Crystal record: LiRuCl6 (P-1)

LiRuCl6 was built from LiRuF6 (R-3) by replacing F by Cl.

Method
We optimised the atoms and lattice with plane-wave PBEsol in our DFT code, keeping the symmetry. We then ran the hybrid HSE06 (VASP) on the result. For comparison we relaxed it with the machine-learned potential PET-OMat-S.

Computing times, on virtual CPUs of a shared AMD EPYC server
Method | k-points | One run
PBEsol (our DFT code) | 4×4×3 | 93 s on 1 CPU
r2SCAN (our DFT code) | 4×4×3 | 48 s on 2 CPUs
M08-SO (VASP) | 3×2×2 | not given
HSE06 (VASP) | 3×2×2 | not given
PET-OMat-S | n/a | under 1 s on 1 CPU
PBEsol+DMFT (w2dynamics) | 8×6×6 | not given
One run is the wall time to compute the 16-atom cell from scratch, at fixed geometry with those k-points, plus any analysis of its bands, orbitals and charges, which differs between methods. DMFT's k-points and times are for primitive cells, which can have fewer atoms, and one run covers its bands and all the iterations of its loop.

Bulk LiRuCl6 was computed with one antiparallel order, which can lower its symmetry. At its relaxed geometry under PBEsol, the parallel order ends about 80 meV per magnetic atom higher, and no other order was tried.

Structure
Triclinic, P-1 (No. 2), with a = 5.982 Å, b = 6.004 Å, c = 6.407 Å, α = 90.5°, β = 117.5°, γ = 119.6°
Li 1a (0, 0, 0)
Cl 2i (0.172, 0.272, 0.740), 2i (0.533, 0.103, 0.258), 2i (0.159, 0.429, 0.257)
Ru 1g (0, 1/2, 1/2)

Li has 6 Cl at 2.51 to 2.54 Å; Ru has 6 Cl at 2.29 Å.

Properties
Band gap (eV): PBEsol gives 0.20, HSE06 gives 1.48
Formation energy (eV/atom): PBEsol gives −0.810, PET-OMat-S gives −0.936
Volume per atom (Å³): PBEsol gives 21.10, PET-OMat-S gives 23.85
Bulk modulus (GPa): PBEsol gives 20, PET-OMat-S gives 13
Shear modulus (GPa): PBEsol gives 12, PET-OMat-S gives 7
Debye temperature from elasticity (K): PBEsol gives 233, PET-OMat-S gives 181

The PBEsol gap is so narrow that the bands may be crossed or inverted. M08-SO typically makes a semiconductor's gap 1.7 eV too wide. The hybrid M08-SO in the program VASP disagrees on the band gap, giving 4.44 eV. Dynamical mean-field theory (PBEsol+DMFT in w2dynamics; U = 4.8 eV and J = 0.62 eV on Ru d; a static U of 4 eV on Cl p) describes the paramagnet at 600 K. Such results depend on U and J, and a gap is typically 0.6 eV off. The paramagnet is an insulator, whose states are 37% Ru d just below the gap and 70% just above. It has a gap of about 0.5 eV and unscreened d moments of up to 2.3 μB.

Stability
At 0 K, PBEsol finds no imaginary vibration at the zone centre.